Relaxed structures: NiSbO2

Films of NiSbO2 were cut with (001), (010) or (110) faces. Each has the bulk's composition, and bare surfaces. Indices refer to the conventional cell of the ordered crystal (C2221). The in-plane lattice was held at the bulk's, and all atoms relaxed.

The (001) surface of NiSbO2 (C2221), 9.8 Å film, spin-polarized, relaxed in PBEsol:
16
Lattice="4.9428 -0.0002 0 -2.2582 4.3968 0 0 0 22.472" pbc="T T F"
O 1.419 4.343 6.614
Sb 2.6 1.33 7.45
Ni 2.871 4.032 7.6
O -0.673 4.342 8.829
O 4.064 1.516 8.86
Ni 4.847 0.118 9.974
Sb 0.233 2.865 9.995
O -1.45 3.139 11.085
O 3.455 0.144 11.387
Sb 2.442 1.516 12.477
Ni -2.109 4.366 12.498
O 4.169 1.385 13.643
O -0.508 4.308 13.612
Ni 2.276 4.396 14.872
Sb -0.005 2.92 15.022
O 3.215 3.246 15.858

The (010) surface of NiSbO2 (C2221), 8.4 Å film, spin-polarized, relaxed in PBEsol:
16
Lattice="4.8958 0 0 0 5.1515 0 0 0 19.9412" pbc="T T F"
Sb 1.224 0 6.095
O 0.154 1.644 6.772
O 2.294 3.507 6.772
Ni 1.224 2.576 7.917
Ni 3.672 2.576 7.906
Sb 3.672 0 9.044
O 0.13 1.829 9.288
O 2.318 3.322 9.288
O 2.578 0.747 10.653
O 4.766 4.405 10.653
Sb 1.224 2.576 10.898
Ni 1.224 0 12.035
Ni 3.672 0 12.025
O 2.602 0.931 13.169
O 4.742 4.22 13.169
Sb 3.672 2.576 13.846

The (110) surface of NiSbO2 (C2221), 8.8 Å film, spin-polarized, relaxed in PBEsol:
16
Lattice="4.8958 0 0 0 4.9428 0 0 0 20.4661" pbc="T T F"
Sb 3.833 0.224 6.66
O 4.726 3.388 6.77
Ni 1.15 2.869 8.023
O 2.579 4.32 8.001
O 0.146 1.064 8.075
Ni 3.616 2.518 8.108
O 2.247 1.948 9.395
Sb 1.287 0.141 9.607
Sb 3.735 2.97 10.859
O 4.695 1.164 11.071
Ni 3.598 0.243 12.443
Ni 1.168 0.593 12.358
O 2.594 2.048 12.391
O 0.131 3.735 12.465
O 2.278 4.666 13.696
Sb 1.385 2.887 13.807
